Relaxed structures from a DFT study of B on O's site in ZrO2 (Pca21)

They can include metastable forms and reference structures, such as a clean host or a free molecule. Learned potentials proposed many of the starting structures, and made any amorphous part.

A periodic cell (BO63Zr32, charge +2, net moment 1 μB), relaxed in HSE06:
96
Lattice="10.5722 0 0 5.2861 -10.1442 0 5.2861 0 -10.1948" pbc="T T T"
Zr 10.754 -8.947 -10.17
Zr 10.738 -3.834 -10.174
Zr 8.087 -1.161 -10.187
Zr 13.366 -6.247 -10.143
O 17.278 -5.241 -8.972
O 19.935 -9.959 -8.923
O 14.641 -9.941 -8.942
O 14.654 -4.867 -8.932
O 9.341 -4.846 -8.943
O 12.003 -0.159 -8.929
O 6.721 -0.148 -8.912
O 12 -5.222 -8.776
O 16.6 -7.934 -8.383
O 5.985 -2.851 -8.434
O 11.301 -2.839 -8.39
O 8.643 -2.176 -8.4
O 13.919 -2.17 -8.378
O 11.291 -7.92 -8.327
O 13.933 -7.253 -8.338
O 8.667 -7.239 -8.327
Zr 18.356 -8.951 -7.655
Zr 10.386 -6.187 -7.736
Zr 15.709 -6.24 -7.689
Zr 7.726 -3.851 -7.669
Zr 5.139 -1.169 -7.669
Zr 10.404 -1.142 -7.691
Zr 13.064 -8.947 -7.631
Zr 13.083 -3.799 -7.611
O 9.203 -9.911 -6.358
O 14.471 -9.944 -6.396
O 6.433 -5.222 -6.371
O 9.032 -4.892 -6.387
O 14.367 -4.946 -6.375
O 6.514 -0.223 -6.372
O 11.84 -0.202 -6.375
O 15.269 -7.322 -5.855
O 4.498 -2.233 -5.891
O 9.811 -2.13 -5.915
O 7.341 -7.951 -5.813
O 12.419 -2.984 -5.796
O 7.172 -2.858 -5.842
O 12.609 -8.114 -5.699
O 10.216 -6.998 -5.613
B 11.265 -5.982 -5.508
Zr 16.075 -9.018 -5.082
Zr 13.609 -6.415 -5.082
Zr 8.012 -6.197 -5.067
Zr 5.418 -3.865 -5.085
Zr 8.091 -1.158 -5.138
Zr 13.393 -1.194 -5.119
Zr 10.796 -9.041 -5.041
Zr 10.532 -3.718 -5
O 11.736 -5.567 -4.21
O 9.354 -10.01 -3.835
O 14.651 -9.986 -3.832
O 6.678 -5.254 -3.796
O 9.272 -4.907 -3.786
O 14.606 -4.91 -3.798
O 6.711 -0.211 -3.822
O 12.004 -0.223 -3.814
O 8.717 -2.27 -3.389
O 5.998 -7.962 -3.275
O 8.622 -7.303 -3.303
O 5.999 -2.873 -3.285
O 3.367 -2.207 -3.313
O 11.25 -8.045 -3.179
O 13.954 -7.278 -3.199
O 11.308 -2.957 -3.214
Zr 7.753 -8.975 -2.538
Zr 13.047 -8.974 -2.53
Zr 5.14 -6.266 -2.486
Zr 10.321 -6.331 -2.531
Zr 7.753 -3.874 -2.529
Zr 13.109 -3.828 -2.493
Zr 5.124 -1.181 -2.534
Zr 10.406 -1.185 -2.53
O 11.797 -5.254 -1.424
O 9.143 -9.966 -1.282
O 14.439 -9.979 -1.282
O 3.86 -4.894 -1.262
O 9.122 -4.914 -1.261
O 1.209 -0.178 -1.261
O 6.508 -0.183 -1.27
O 6.496 -5.237 -1.204
O 4.556 -2.197 -0.753
O 9.842 -2.213 -0.76
O 12.522 -7.955 -0.708
O 7.215 -7.934 -0.724
O 9.84 -7.254 -0.691
O 4.589 -7.249 -0.671
O 1.952 -2.88 -0.737
O 7.213 -2.846 -0.748
Zr 10.728 -3.904 -0.055
Zr 10.751 -8.949 -0.002
Zr 13.376 -6.256 -0.014
Zr 8.089 -1.165 -0.005

A periodic cell (BO63Zr32, charge +1), relaxed in HSE06:
96
Lattice="10.5722 0 0 5.2861 -10.1442 0 5.2861 0 -10.1948" pbc="T T T"
Zr 10.757 -8.939 -10.156
Zr 10.725 -3.836 -10.175
Zr 13.367 -1.173 -10.193
Zr 13.369 -6.239 -10.149
O 17.286 -5.237 -8.974
O 19.935 -9.966 -8.922
O 14.644 -9.947 -8.944
O 14.658 -4.878 -8.937
O 9.35 -4.846 -8.932
O 6.724 -0.153 -8.917
O 12.006 -0.156 -8.929
O 12.004 -5.22 -8.785
O 16.606 -7.927 -8.397
O 13.934 -7.263 -8.36
O 5.984 -2.852 -8.439
O 11.296 -2.839 -8.399
O 8.635 -2.181 -8.412
O 13.909 -2.185 -8.369
O 11.297 -7.927 -8.311
O 8.684 -7.24 -8.32
Zr 18.362 -8.942 -7.661
Zr 10.421 -6.166 -7.679
Zr 15.704 -6.242 -7.689
Zr 7.727 -3.854 -7.668
Zr 5.132 -1.177 -7.668
Zr 10.401 -1.15 -7.689
Zr 13.068 -8.954 -7.627
Zr 13.062 -3.818 -7.579
O 14.48 -9.962 -6.406
O 9.204 -9.902 -6.362
O 6.429 -5.226 -6.376
O 9 -4.894 -6.38
O 14.388 -4.934 -6.373
O 6.505 -0.245 -6.38
O 11.838 -0.192 -6.377
O 15.265 -7.339 -5.893
O 4.502 -2.226 -5.884
O 9.795 -2.139 -5.93
O 7.347 -7.947 -5.822
O 7.168 -2.861 -5.841
O 12.427 -2.947 -5.795
O 12.653 -8.204 -5.674
O 10.29 -6.949 -5.605
B 11.398 -5.875 -5.559
Zr 10.81 -9.01 -5.054
Zr 16.067 -9.008 -5.095
Zr 13.574 -6.42 -5.089
Zr 8.019 -6.199 -5.073
Zr 5.414 -3.874 -5.093
Zr 8.086 -1.154 -5.141
Zr 13.392 -1.185 -5.116
Zr 10.52 -3.751 -5.014
O 11.807 -5.431 -4.191
O 9.357 -10.004 -3.835
O 14.651 -9.98 -3.835
O 6.68 -5.252 -3.803
O 9.264 -4.905 -3.781
O 14.618 -4.901 -3.799
O 6.703 -0.207 -3.818
O 12.006 -0.211 -3.815
O 8.69 -2.252 -3.375
O 5.997 -7.949 -3.29
O 8.629 -7.308 -3.317
O 5.99 -2.874 -3.285
O 3.356 -2.217 -3.307
O 11.265 -8.016 -3.194
O 13.94 -7.273 -3.166
O 11.287 -2.923 -3.205
Zr 10.327 -6.32 -2.551
Zr 13.061 -3.882 -2.573
Zr 7.75 -8.97 -2.541
Zr 13.048 -8.972 -2.529
Zr 5.125 -6.261 -2.496
Zr 7.741 -3.866 -2.532
Zr 5.112 -1.184 -2.54
Zr 10.401 -1.181 -2.529
O 11.784 -5.262 -1.42
O 9.125 -9.97 -1.286
O 14.424 -9.977 -1.274
O 3.839 -4.887 -1.271
O 9.117 -4.907 -1.265
O 1.195 -0.167 -1.263
O 6.494 -0.176 -1.271
O 6.486 -5.234 -1.21
O 1.944 -2.887 -0.763
O 7.207 -2.844 -0.753
O 12.523 -7.954 -0.698
O 7.211 -7.926 -0.73
O 9.836 -7.259 -0.72
O 4.595 -7.246 -0.669
O 4.564 -2.186 -0.741
O 9.837 -2.209 -0.75
Zr 10.733 -3.9 -0.061
Zr 10.746 -8.947 -0.002
Zr 13.389 -6.256 -0.005
Zr 2.791 -1.184 -0.006

A periodic cell (BO63Zr32, charge -1), relaxed in HSE06:
96
Lattice="10.5722 0 0 5.2861 -10.1442 0 5.2861 0 -10.1948" pbc="T T T"
Zr 16.047 -8.952 -10.187
Zr 8.098 -1.176 -10.188
Zr 13.366 -1.186 -10.17
Zr 10.768 -8.889 -10.115
Zr 18.713 -6.276 -10.125
O 12.055 -5.239 -9.005
O 14.712 -4.925 -8.963
O 14.681 -9.964 -8.94
O 19.98 -9.927 -8.91
O 17.335 -5.225 -8.894
O 9.415 -4.822 -8.853
O 6.753 -0.144 -8.891
O 12.051 -0.105 -8.926
O 11.384 -2.744 -8.545
O 11.347 -7.869 -8.361
O 16.606 -7.936 -8.375
O 8.67 -7.258 -8.369
O 13.972 -7.259 -8.397
O 6.007 -2.858 -8.377
O 8.659 -2.185 -8.397
O 13.959 -2.09 -8.367
Zr 13.163 -3.929 -7.825
Zr 18.398 -8.925 -7.653
Zr 10.432 -1.183 -7.698
Zr 13.041 -8.886 -7.63
Zr 15.737 -6.259 -7.64
Zr 7.789 -3.878 -7.641
Zr 5.138 -1.162 -7.646
Zr 10.584 -6.014 -7.419
O 9.143 -9.98 -6.357
O 14.432 -9.926 -6.375
O 6.522 -5.275 -6.359
O 14.55 -4.881 -6.412
O 11.812 -0.288 -6.36
O 9.042 -4.901 -6.287
O 6.492 -0.149 -6.35
B 11.905 -4.661 -6.235
O 9.824 -2.146 -5.908
O 7.21 -8.005 -5.83
O 12.483 -7.903 -5.815
O 9.865 -7.256 -5.771
O 15.157 -7.294 -5.841
O 12.447 -3.309 -5.756
O 7.182 -2.845 -5.849
O 4.517 -2.224 -5.845
Zr 16.021 -9.001 -5.118
Zr 10.722 -8.947 -5.078
Zr 8.064 -6.318 -5.077
Zr 13.414 -6.213 -5.111
Zr 5.46 -3.916 -5.12
Zr 13.394 -1.262 -5.097
Zr 8.081 -1.146 -5.123
Zr 10.437 -3.769 -4.895
O 9.332 -10.039 -3.859
O 14.633 -9.982 -3.819
O 6.683 -5.272 -3.832
O 14.641 -4.902 -3.821
O 6.721 -0.193 -3.812
O 11.989 -0.221 -3.819
O 11.97 -5.295 -3.707
O 9.265 -4.989 -3.738
O 8.705 -2.296 -3.403
O 5.988 -7.967 -3.308
O 8.642 -7.341 -3.272
O 6.001 -2.877 -3.297
O 3.344 -2.238 -3.313
O 11.257 -8.004 -3.24
O 13.915 -7.28 -3.236
O 11.283 -2.851 -3.162
Zr 7.744 -8.995 -2.559
Zr 5.102 -6.283 -2.554
Zr 5.114 -1.204 -2.551
Zr 13.047 -8.956 -2.53
Zr 10.432 -6.285 -2.521
Zr 7.731 -3.913 -2.546
Zr 13.029 -3.931 -2.535
Zr 10.394 -1.154 -2.5
O 9.123 -9.979 -1.296
O 14.39 -9.986 -1.264
O 6.483 -5.248 -1.304
O 9.134 -4.899 -1.266
O 6.471 -0.178 -1.266
O 11.775 -5.251 -1.219
O 3.849 -4.91 -1.247
O 1.189 -0.161 -1.241
O 7.232 -7.945 -0.757
O 7.234 -2.861 -0.787
O 4.56 -2.206 -0.77
O 12.521 -7.933 -0.719
O 4.591 -7.276 -0.738
O 9.882 -7.28 -0.726
O 1.946 -2.867 -0.709
O 9.846 -2.198 -0.726
Zr 8.114 -6.28 -0.028
Zr 5.451 -3.882 -0.01
Zr 10.77 -3.871 -0.008

A periodic cell (BO63Zr32, charge -2, net moment 1 μB), relaxed in HSE06:
96
Lattice="10.5722 0 0 5.2861 -10.1442 0 5.2861 0 -10.1948" pbc="T T T"
Zr 10.742 -8.963 -10.173
Zr 16.011 -8.949 -10.181
Zr 13.382 -6.251 -10.193
Zr 16.005 -3.885 -10.173
Zr 8.093 -1.185 -10.18
Zr 13.374 -1.216 -10.147
O 11.968 -5.247 -8.983
O 9.323 -4.838 -8.956
O 14.666 -9.985 -8.916
O 19.947 -9.959 -8.91
O 17.285 -5.247 -8.915
O 14.649 -4.935 -8.934
O 6.732 -0.179 -8.914
O 12.026 -0.145 -8.916
O 11.306 -2.806 -8.49
O 11.291 -7.979 -8.373
O 16.555 -7.942 -8.384
O 8.566 -7.271 -8.4
O 13.933 -7.299 -8.41
O 5.996 -2.881 -8.371
O 8.636 -2.192 -8.381
O 13.947 -2.19 -8.382
Zr 10.391 -6.237 -7.733
Zr 15.702 -6.242 -7.655
Zr 13.044 -8.942 -7.61
Zr 18.333 -8.946 -7.636
Zr 7.776 -3.893 -7.649
Zr 5.098 -1.202 -7.638
Zr 10.42 -1.199 -7.643
Zr 12.982 -3.953 -7.531
O 9.126 -9.972 -6.373
O 14.426 -9.969 -6.37
O 6.519 -5.269 -6.378
O 9.08 -4.909 -6.382
O 14.555 -4.84 -6.367
O 6.487 -0.206 -6.37
O 11.755 -0.135 -6.375
B 11.823 -5.365 -6.321
O 15.158 -7.283 -5.866
O 12.445 -2.716 -5.881
O 9.821 -2.19 -5.878
O 7.201 -7.947 -5.822
O 9.825 -7.324 -5.843
O 7.209 -2.872 -5.831
O 4.576 -2.183 -5.809
O 12.565 -8.072 -5.72
Zr 16.015 -8.958 -5.099
Zr 10.76 -8.941 -5.099
Zr 8.112 -6.265 -5.115
Zr 13.46 -6.244 -5.087
Zr 5.472 -3.891 -5.113
Zr 10.745 -3.867 -5.101
Zr 8.091 -1.178 -5.11
Zr 13.388 -1.157 -5.089
O 9.374 -9.952 -3.804
O 14.649 -9.971 -3.819
O 6.721 -5.252 -3.839
O 9.355 -4.911 -3.822
O 14.667 -4.893 -3.811
O 6.72 -0.205 -3.801
O 12.008 -0.16 -3.817
O 12.008 -5.256 -3.74
O 11.277 -7.953 -3.262
O 5.998 -7.94 -3.281
O 8.642 -7.272 -3.272
O 6.004 -2.873 -3.282
O 3.363 -2.2 -3.29
O 8.662 -2.212 -3.309
O 13.945 -7.287 -3.181
O 11.316 -2.839 -3.244
Zr 10.418 -6.246 -2.556
Zr 7.766 -3.892 -2.577
Zr 5.123 -1.185 -2.551
Zr 13.035 -8.967 -2.536
Zr 7.768 -8.946 -2.544
Zr 5.119 -6.262 -2.533
Zr 13.044 -3.878 -2.533
Zr 10.399 -1.183 -2.537
O 9.118 -9.965 -1.264
O 14.401 -9.977 -1.257
O 6.499 -5.238 -1.302
O 3.845 -4.905 -1.283
O 9.131 -4.889 -1.278
O 1.197 -0.174 -1.267
O 6.464 -0.167 -1.258
O 11.762 -5.238 -1.239
O 7.22 -2.856 -0.786
O 4.555 -2.201 -0.761
O 7.21 -7.937 -0.742
O 12.491 -7.94 -0.731
O 4.59 -7.253 -0.677
O 9.857 -7.271 -0.744
O 1.927 -2.874 -0.709
O 9.86 -2.2 -0.734
Zr 13.361 -6.254 -0.01
Zr 5.463 -3.872 -0.02

A periodic cell (BO63Zr32, charge -3), relaxed in HSE06:
96
Lattice="10.5722 0 0 5.2861 -10.1442 0 5.2861 0 -10.1948" pbc="T T T"
Zr 10.746 -8.95 -10.164
Zr 16.017 -8.95 -10.172
Zr 18.663 -6.26 -10.181
Zr 16.011 -3.884 -10.159
Zr 8.106 -1.18 -10.17
Zr 13.38 -1.22 -10.143
O 11.989 -5.233 -9.044
O 14.686 -10.002 -8.91
O 19.962 -9.943 -8.908
O 17.297 -5.245 -8.9
O 14.659 -4.95 -8.934
O 9.344 -4.833 -8.937
O 6.744 -0.174 -8.91
O 12.048 -0.13 -8.916
O 11.323 -2.791 -8.523
O 11.305 -7.968 -8.372
O 16.565 -7.934 -8.387
O 8.582 -7.275 -8.414
O 13.949 -7.322 -8.448
O 6.001 -2.887 -8.356
O 8.638 -2.197 -8.379
O 13.973 -2.168 -8.405
Zr 10.441 -6.204 -7.655
Zr 13.042 -8.932 -7.605
Zr 18.345 -8.933 -7.635
Zr 15.694 -6.248 -7.639
Zr 12.982 -3.992 -7.561
Zr 7.789 -3.901 -7.642
Zr 5.097 -1.204 -7.639
Zr 10.43 -1.224 -7.623
O 9.116 -9.989 -6.376
O 14.419 -9.972 -6.367
O 6.521 -5.279 -6.377
O 9.074 -4.926 -6.369
O 14.569 -4.821 -6.369
O 6.489 -0.214 -6.369
O 11.745 -0.123 -6.376
B 11.84 -5.321 -6.328
O 15.12 -7.29 -5.885
O 12.438 -2.7 -5.905
O 9.811 -2.207 -5.889
O 7.175 -7.942 -5.827
O 9.777 -7.379 -5.848
O 7.207 -2.885 -5.825
O 4.581 -2.176 -5.802
O 12.537 -8.072 -5.737
Zr 10.753 -8.961 -5.101
Zr 15.995 -8.947 -5.109
Zr 8.109 -6.277 -5.109
Zr 13.37 -6.204 -5.106
Zr 5.462 -3.9 -5.119
Zr 10.784 -3.933 -5.101
Zr 8.103 -1.195 -5.114
Zr 13.374 -1.171 -5.095
O 6.711 -5.255 -3.852
O 14.646 -9.975 -3.82
O 9.369 -9.949 -3.799
O 9.352 -4.93 -3.813
O 14.652 -4.883 -3.808
O 6.719 -0.21 -3.8
O 12.001 -0.161 -3.82
O 12.025 -5.24 -3.67
O 5.997 -7.939 -3.292
O 11.278 -7.946 -3.275
O 8.637 -7.276 -3.261
O 6.002 -2.875 -3.281
O 3.362 -2.192 -3.29
O 8.664 -2.216 -3.307
O 13.942 -7.299 -3.185
O 11.33 -2.832 -3.216
Zr 5.099 -6.264 -2.556
Zr 7.764 -3.901 -2.587
Zr 5.124 -1.185 -2.553
Zr 7.763 -8.955 -2.549
Zr 13.036 -8.967 -2.537
Zr 10.425 -6.246 -2.543
Zr 13.05 -3.862 -2.505
Zr 10.402 -1.186 -2.538
O 9.118 -9.963 -1.26
O 14.399 -9.98 -1.256
O 6.496 -5.241 -1.335
O 3.85 -4.91 -1.27
O 9.131 -4.886 -1.275
O 1.198 -0.173 -1.264
O 6.456 -0.162 -1.256
O 11.759 -5.237 -1.206
O 7.213 -7.941 -0.75
O 9.868 -7.276 -0.754
O 7.225 -2.855 -0.802
O 4.553 -2.207 -0.773
O 12.494 -7.936 -0.734
O 4.594 -7.26 -0.695
O 1.935 -2.873 -0.68
O 9.871 -2.201 -0.732
Zr 8.099 -6.258 -0.013
Zr 5.47 -3.886 -0.031

A periodic cell (BO63Zr32, net moment 1 μB), relaxed in HSE06:
96
Lattice="10.5722 0 0 5.2861 -10.1442 0 5.2861 0 -10.1948" pbc="T T T"
Zr 18.696 -6.251 -10.18
Zr 13.371 -6.232 -10.157
Zr 13.354 -1.189 -10.171
Zr 10.758 -8.925 -10.133
O 17.294 -5.228 -8.972
O 14.669 -4.89 -8.952
O 19.939 -9.956 -8.915
O 14.646 -9.937 -8.95
O 9.351 -4.8 -8.936
O 6.721 -0.156 -8.917
O 12.016 -0.113 -8.929
O 12.016 -5.223 -8.834
O 11.318 -2.757 -8.503
O 16.611 -7.908 -8.393
O 13.937 -7.26 -8.355
O 5.979 -2.857 -8.43
O 8.621 -2.164 -8.42
O 13.894 -2.163 -8.355
O 11.313 -7.921 -8.303
O 8.692 -7.221 -8.324
Zr 18.379 -8.915 -7.665
Zr 15.7 -6.233 -7.692
Zr 7.737 -3.845 -7.673
Zr 5.12 -1.183 -7.669
Zr 10.399 -1.138 -7.697
Zr 13.053 -8.945 -7.628
Zr 10.458 -6.081 -7.617
Zr 13.008 -3.828 -7.556
O 14.487 -9.953 -6.404
O 9.207 -9.899 -6.36
O 6.424 -5.226 -6.38
O 8.991 -4.924 -6.39
O 14.371 -4.94 -6.373
O 6.512 -0.261 -6.381
O 11.838 -0.194 -6.378
O 9.773 -2.157 -5.97
O 15.265 -7.338 -5.889
O 4.515 -2.215 -5.871
O 7.345 -7.955 -5.815
O 7.172 -2.873 -5.833
O 12.455 -2.924 -5.757
O 12.66 -8.226 -5.66
O 10.253 -7.03 -5.554
B 11.358 -5.96 -5.504
Zr 16.065 -9.013 -5.097
Zr 13.568 -6.431 -5.089
Zr 8.02 -6.21 -5.062
Zr 5.407 -3.876 -5.102
Zr 10.575 -3.803 -5.109
Zr 8.102 -1.163 -5.146
Zr 13.391 -1.172 -5.113
Zr 10.813 -9.04 -5.047
O 11.801 -5.477 -4.162
O 9.357 -10.001 -3.828
O 14.659 -9.987 -3.834
O 6.668 -5.257 -3.817
O 9.264 -4.904 -3.802
O 14.601 -4.899 -3.804
O 6.71 -0.224 -3.809
O 12.006 -0.209 -3.812
O 8.68 -2.237 -3.363
O 5.994 -7.947 -3.291
O 8.613 -7.298 -3.283
O 5.981 -2.884 -3.293
O 3.355 -2.207 -3.295
O 11.259 -8.034 -3.167
O 13.941 -7.285 -3.176
O 11.288 -2.931 -3.214
Zr 10.329 -6.314 -2.558
Zr 7.749 -3.873 -2.559
Zr 13.048 -3.868 -2.569
Zr 7.742 -8.971 -2.532
Zr 13.05 -8.984 -2.519
Zr 5.118 -6.258 -2.504
Zr 5.115 -1.19 -2.538
Zr 10.399 -1.203 -2.527
O 11.782 -5.258 -1.414
O 9.126 -9.963 -1.286
O 14.413 -9.988 -1.264
O 3.841 -4.891 -1.276
O 9.12 -4.902 -1.277
O 1.19 -0.163 -1.259
O 6.484 -0.174 -1.262
O 6.493 -5.239 -1.235
O 1.941 -2.88 -0.762
O 7.214 -2.841 -0.793
O 4.552 -2.188 -0.759
O 7.218 -7.93 -0.722
O 12.535 -7.947 -0.691
O 4.601 -7.247 -0.684
O 9.847 -7.249 -0.713
O 9.842 -2.211 -0.735
Zr 10.732 -3.908 -0.058
Zr 10.754 -8.933 -0.002
Zr 5.448 -3.835 0.001
Zr 2.789 -1.174 -0.011

A periodic cell (BO63Zr32, charge +3), relaxed in DD-RSH-CAM:
96
Lattice="10.5722 0 0 5.2861 -10.1442 0 5.2861 0 -10.1948" pbc="T T T"
Zr 10.736 -8.96 -10.173
Zr 16.034 -8.928 -10.185
Zr 13.375 -6.26 -10.157
Zr 10.747 -3.835 -10.175
Zr 13.371 -1.165 -10.183
Zr 8.084 -1.1 -10.143
O 17.278 -5.223 -8.973
O 9.326 -4.829 -8.95
O 19.962 -9.973 -8.902
O 14.647 -9.932 -8.914
O 14.659 -4.883 -8.918
O 6.749 -0.117 -8.888
O 12.015 -0.129 -8.916
O 12.002 -5.193 -8.815
O 11.319 -2.783 -8.452
O 11.314 -7.895 -8.416
O 16.595 -7.902 -8.405
O 8.639 -7.261 -8.377
O 13.952 -7.256 -8.38
O 5.995 -2.829 -8.421
O 8.678 -2.177 -8.428
O 13.952 -2.182 -8.408
Zr 10.364 -6.197 -7.802
Zr 13.05 -8.9 -7.653
Zr 15.721 -6.231 -7.673
Zr 7.74 -3.838 -7.676
Zr 13.103 -3.809 -7.663
Zr 10.405 -1.146 -7.66
Zr 18.337 -8.94 -7.636
Zr 5.149 -1.164 -7.634
O 14.39 -9.91 -6.357
O 6.463 -5.195 -6.368
O 9.097 -4.875 -6.373
O 14.402 -4.908 -6.361
O 11.787 -0.182 -6.36
O 9.133 -9.942 -6.335
O 6.49 -0.043 -6.347
O 15.188 -7.333 -5.864
O 12.436 -2.996 -5.871
O 7.178 -2.785 -5.904
O 4.523 -2.208 -5.898
O 9.843 -2.157 -5.891
O 7.28 -7.912 -5.842
O 12.326 -7.602 -5.796
O 10.051 -7.131 -5.701
B 11.338 -6.462 -5.613
Zr 16.08 -9.003 -5.054
Zr 8.049 -6.197 -5.067
Zr 5.48 -3.811 -5.081
Zr 10.624 -3.805 -5.062
Zr 8.116 -1.157 -5.105
Zr 13.365 -1.225 -5.122
Zr 10.695 -9.056 -4.983
Zr 13.746 -6.276 -4.953
O 11.696 -5.712 -4.41
O 9.366 -10.03 -3.808
O 14.693 -10 -3.812
O 6.755 -5.217 -3.789
O 9.343 -4.9 -3.783
O 14.725 -4.909 -3.758
O 6.744 -0.169 -3.826
O 12.038 -0.197 -3.812
O 8.738 -2.26 -3.386
O 3.421 -2.217 -3.405
O 6.041 -7.935 -3.3
O 8.667 -7.318 -3.331
O 11.391 -2.967 -3.292
O 6.063 -2.821 -3.337
O 11.266 -8.036 -3.194
O 14.015 -7.306 -3.227
Zr 7.765 -8.958 -2.526
Zr 13.051 -8.976 -2.505
Zr 10.361 -6.314 -2.541
Zr 7.798 -3.86 -2.527
Zr 5.145 -1.191 -2.535
Zr 10.424 -1.228 -2.538
Zr 5.208 -6.285 -2.431
Zr 13.228 -3.648 -2.265
O 11.81 -5.18 -1.45
O 9.145 -9.989 -1.255
O 14.419 -10 -1.268
O 9.118 -4.925 -1.253
O 1.201 -0.168 -1.253
O 6.483 -0.173 -1.257
O 6.504 -5.211 -1.199
O 3.872 -4.957 -1.239
O 4.391 -2.353 -0.937
O 7.199 -7.908 -0.775
O 7.156 -2.802 -0.784
O 9.802 -2.252 -0.807
O 12.499 -7.93 -0.746
O 4.576 -7.278 -0.683
O 9.837 -7.264 -0.731
O 1.86 -2.789 -0.669
Zr 13.355 -6.268 -0.007
Zr 10.697 -3.901 -0.034

A periodic cell (BO63Zr32, charge +2, net moment 1 μB), relaxed in DD-RSH-CAM:
96
Lattice="10.5722 0 0 5.2861 -10.1442 0 5.2861 0 -10.1948" pbc="T T T"
Zr 16.037 -8.938 -10.183
Zr 18.666 -6.264 -10.188
Zr 10.737 -3.829 -10.165
Zr 8.087 -1.158 -10.168
Zr 13.367 -1.174 -10.184
Zr 10.753 -8.941 -10.148
Zr 13.364 -6.251 -10.131
O 17.298 -5.228 -8.961
O 14.666 -9.959 -8.934
O 19.956 -9.978 -8.912
O 9.365 -4.863 -8.938
O 14.674 -4.889 -8.928
O 6.746 -0.133 -8.897
O 12.022 -0.142 -8.916
O 12.018 -5.208 -8.761
O 5.996 -2.832 -8.454
O 16.616 -7.912 -8.404
O 13.952 -7.278 -8.362
O 11.322 -2.808 -8.427
O 8.663 -2.196 -8.425
O 13.938 -2.194 -8.402
O 11.309 -7.901 -8.349
O 8.688 -7.262 -8.35
Zr 10.395 -6.189 -7.727
Zr 15.71 -6.243 -7.676
Zr 7.728 -3.842 -7.656
Zr 5.144 -1.176 -7.656
Zr 10.409 -1.146 -7.679
Zr 13.071 -8.942 -7.612
Zr 18.358 -8.948 -7.644
Zr 13.084 -3.79 -7.594
O 14.455 -9.964 -6.389
O 6.406 -5.205 -6.361
O 14.345 -4.961 -6.372
O 8.996 -4.916 -6.384
O 6.495 -0.214 -6.357
O 11.823 -0.186 -6.363
O 9.184 -9.92 -6.35
O 15.254 -7.341 -5.872
O 7.154 -2.837 -5.869
O 4.478 -2.253 -5.916
O 9.79 -2.159 -5.945
O 7.331 -7.927 -5.84
O 12.397 -2.956 -5.822
O 12.603 -8.104 -5.716
O 10.222 -6.999 -5.614
B 11.241 -5.984 -5.492
Zr 16.075 -9.013 -5.064
Zr 13.608 -6.417 -5.074
Zr 8.003 -6.198 -5.055
Zr 5.412 -3.857 -5.072
Zr 8.089 -1.163 -5.131
Zr 13.393 -1.192 -5.107
Zr 10.8 -9.033 -5.022
Zr 10.523 -3.704 -4.972
O 11.719 -5.573 -4.219
O 9.381 -10.027 -3.829
O 14.679 -10.007 -3.825
O 6.687 -5.241 -3.788
O 9.276 -4.914 -3.777
O 14.62 -4.925 -3.793
O 6.737 -0.191 -3.811
O 12.031 -0.201 -3.802
O 8.746 -2.303 -3.428
O 6.016 -7.94 -3.297
O 8.639 -7.32 -3.321
O 6.018 -2.849 -3.314
O 3.389 -2.224 -3.344
O 11.262 -8.031 -3.191
O 13.972 -7.302 -3.218
O 11.335 -2.934 -3.233
Zr 7.755 -8.965 -2.52
Zr 13.047 -8.966 -2.511
Zr 5.138 -6.271 -2.477
Zr 10.32 -6.333 -2.526
Zr 7.757 -3.873 -2.525
Zr 5.128 -1.183 -2.526
Zr 10.409 -1.188 -2.514
Zr 13.124 -3.797 -2.449
O 11.771 -5.225 -1.425
O 9.121 -9.985 -1.273
O 14.411 -10.003 -1.274
O 3.841 -4.921 -1.251
O 9.099 -4.932 -1.253
O 6.482 -0.168 -1.256
O 6.475 -5.221 -1.195
O 1.183 -0.16 -1.249
O 7.196 -2.822 -0.779
O 4.528 -2.236 -0.794
O 9.824 -2.241 -0.787
O 7.202 -7.916 -0.743
O 12.509 -7.932 -0.724
O 4.575 -7.274 -0.692
O 9.823 -7.277 -0.719
O 1.936 -2.851 -0.745
Zr 10.719 -3.904 -0.043
